Relaxed structures: Cd2Si2P3I3

Hydrostatic pressure was applied to Cd2Si2P3I3. The atoms and the lattice relaxed at each pressure.

Cd2Si2P3I3 (Cm), at 1 GPa, relaxed in rev-vdW-DF2 (VASP):
{"group": "Cm", "cell": {"a": 20.9, "b": 3.714, "c": 6.486, "beta": 106.72}, "sites": [["Cd", "2a", 0.4197, 0, 0.8163], ["Cd", "2a", 0.4288, 0.5, 0.2778], ["I", "2a", 0.1712, 0, 0.461], ["I", "2a", 0.3134, 0, 0.0176], ["I", "2a", 0.335, 0.5, 0.523], ["P", "2a", 0.0111, 0, 0.9956], ["P", "2a", 0.0235, 0.5, 0.4809], ["P", "2a", 0.1421, 0.5, 0.9646], ["Si", "2a", 0.0748, 0.5, 0.1988], ["Si", "2a", 0.0803, 0, 0.7644]]}

Cd2Si2P3I3 (Cm), at 1 GPa, relaxed in LDA (CP2K):
{"group": "Cm", "cell": {"a": 20.414, "b": 3.66, "c": 6.371, "beta": 105.0}, "sites": [["Cd", "2a", 0.4202, 0, 0.8379], ["Cd", "2a", 0.4289, 0.5, 0.2763], ["I", "2a", 0.1723, 0, 0.4492], ["I", "2a", 0.3076, 0, 0.0282], ["I", "2a", 0.3384, 0.5, 0.5401], ["P", "2a", 0.0127, 0, 0.9984], ["P", "2a", 0.0229, 0.5, 0.4806], ["P", "2a", 0.1412, 0.5, 0.9454], ["Si", "2a", 0.0765, 0.5, 0.1957], ["Si", "2a", 0.0792, 0, 0.748]]}

Cd2Si2P3I3 (Cm), at 2 GPa, relaxed in rev-vdW-DF2 (VASP):
{"group": "Cm", "cell": {"a": 20.57, "b": 3.694, "c": 6.414, "beta": 105.68}, "sites": [["Cd", "2a", 0.0719, 0, 0.7234], ["Cd", "2a", 0.0804, 0.5, 0.1774], ["I", "2a", 0.1653, 0, 0.4699], ["I", "2a", 0.1911, 0.5, 0.9786], ["I", "2a", 0.3274, 0.5, 0.543], ["P", "2a", 0.3562, 0, 0.042], ["P", "2a", 0.4766, 0, 0.5168], ["P", "2a", 0.4882, 0.5, 0.0031], ["Si", "2a", 0.4188, 0.5, 0.243], ["Si", "2a", 0.4243, 0, 0.8027]]}

Cd2Si2P3I3 (Cm), at 2 GPa, relaxed in LDA (CP2K):
{"group": "Cm", "cell": {"a": 20.094, "b": 3.647, "c": 6.316, "beta": 104.42}, "sites": [["Cd", "2a", 0.0728, 0, 0.7294], ["Cd", "2a", 0.0782, 0.5, 0.1695], ["I", "2a", 0.1633, 0, 0.4589], ["I", "2a", 0.1943, 0.5, 0.9732], ["I", "2a", 0.3266, 0.5, 0.5493], ["P", "2a", 0.3572, 0, 0.0563], ["P", "2a", 0.4782, 0, 0.5131], ["P", "2a", 0.4866, 0.5, 0.9961], ["Si", "2a", 0.4201, 0.5, 0.2532], ["Si", "2a", 0.4226, 0, 0.801]]}

Cd2Si2P3I3 (Cm), at 4 GPa, relaxed in rev-vdW-DF2 (VASP):
{"group": "Cm", "cell": {"a": 19.728, "b": 3.667, "c": 6.305, "beta": 102.25}, "sites": [["Cd", "2a", 0.0715, 0.5, 0.1945], ["Cd", "2a", 0.0788, 0, 0.7382], ["I", "2a", 0.1669, 0, 0.4431], ["I", "2a", 0.1968, 0.5, 0.9662], ["I", "2a", 0.3257, 0.5, 0.5559], ["P", "2a", 0.3543, 0, 0.0688], ["P", "2a", 0.4809, 0, 0.4987], ["P", "2a", 0.4852, 0.5, 0.9794], ["Si", "2a", 0.4196, 0.5, 0.2561], ["Si", "2a", 0.4204, 0, 0.7992]]}

Cd2Si2P3I3 (Cm), at 4 GPa, relaxed in LDA (CP2K):
{"group": "Cm", "cell": {"a": 19.364, "b": 3.642, "c": 6.22, "beta": 102.11}, "sites": [["Cd", "2a", 0.071, 0.5, 0.1887], ["Cd", "2a", 0.0788, 0, 0.741], ["I", "2a", 0.1658, 0, 0.4397], ["I", "2a", 0.199, 0.5, 0.9649], ["I", "2a", 0.3252, 0.5, 0.5551], ["P", "2a", 0.3548, 0, 0.0728], ["P", "2a", 0.4816, 0, 0.4984], ["P", "2a", 0.4843, 0.5, 0.9794], ["Si", "2a", 0.4196, 0.5, 0.2609], ["Si", "2a", 0.42, 0, 0.7991]]}
